Computed properties of VAgAl2 (P4/mmm)

The starting structure is a calculated one from the Alexandria database (agm001133978).

Method
r2SCAN: meta-GGA DFT (our DFT code), gave the structure
HSE06: hybrid DFT (our DFT code), relaxed for itself

Computing times, on virtual CPUs of a shared AMD EPYC server
Method | k-points | One run
r2SCAN (our DFT code) | 13×13×5 | 23 s on 1 CPU
r2SCAN+D3(BJ)-ATM (our DFT code) | 13×13×5 | 14 s on 1 CPU
rMS-RPBEl (VASP) | 13×13×5 | not given
HSE06 (our DFT code) | 11×11×4 | 42 s on 2 CPUs
HISS+SOC (our DFT code) | 11×11×4 | 1.9 min on 8 CPUs
PBEsol+DMFT (w2dynamics) | 22×22×8 | not given
One run is the wall time to compute the 4-atom cell from scratch, at fixed geometry with those k-points, plus any analysis of its bands, orbitals and charges, which differs between methods. DMFT's k-points and times are for primitive cells, which can have fewer atoms, and one run covers its bands and all the iterations of its loop.

The plasma energy is the unscreened one, from the bands' slopes on the Fermi surface, which was sampled on a fine grid of its own, and not on the k-mesh. It is not the plasmon's energy, which is shifted by transitions between bands. Among metals that have been measured, Drude fits to optical data mostly come within 10% of such values for simple and noble metals. They are up to about 40% lower for transition metals and their compounds, and lower still for strongly correlated ones. The mean over directions is a root mean square. The product ρλ of resistivity and mean free path follows from the Fermi surface alone, which was sampled on a fine grid of its own, and not on the k-mesh. It assumes one mean free path λ for all electrons, and gives neither ρ nor λ by itself. The smaller it is, the less resistivity a thin film's or wire's surfaces add. As a guide to real films it is rough: among metals that have been measured, fits to resistivity against thickness match it for some, and are larger for most, at times tenfold. The mean over directions is a harmonic one. HSE06 tends to make a metal's bands too wide and its moments too large, so a GGA is often nearer to measurement.

Properties
Formation energy (eV/atom): r2SCAN gives −0.164, HSE06 gives −0.199
Volume per atom (Å³): r2SCAN gives 15.14, HSE06 gives 15.19
Drude plasma energy (mean over directions), in eV: r2SCAN gives 3.83
Resistivity times mean free path, ρλ (mean over directions), in 10⁻¹⁶ Ω m²: r2SCAN gives 18.4

It has no band gap in r2SCAN, and the states at the Fermi level are mainly V d. It has none in HSE06 or HISS+SOC either. Dynamical mean-field theory (PBEsol+DMFT in w2dynamics; U = 4.9 eV and J = 0.64 eV on V d) describes the paramagnet at 600 K. Such results depend on U and J. The paramagnet is a Fermi liquid. It has a mass enhancement of 1.2 and no large unscreened d moment.

Stability
At 0 K, PBEsol in our DFT code finds an imaginary vibration in a supercell of 288 atoms, which may only come from too few k-points, though PBEsol in the program VASP finds no imaginary vibration at the zone centre.

Structure
data_VAgAl2
_symmetry_space_group_name_H-M 'P4/mmm'
_symmetry_Int_Tables_number 123
_cell_length_a 2.755
_cell_length_b 2.755
_cell_length_c 7.976
_cell_angle_alpha 90
_cell_angle_beta 90
_cell_angle_gamma 90
loop_
_atom_site_label
_atom_site_fract_x
_atom_site_fract_y
_atom_site_fract_z
Al1 0.5 0.5 0.2345
V1 0 0 0
Ag1 0 0 0.5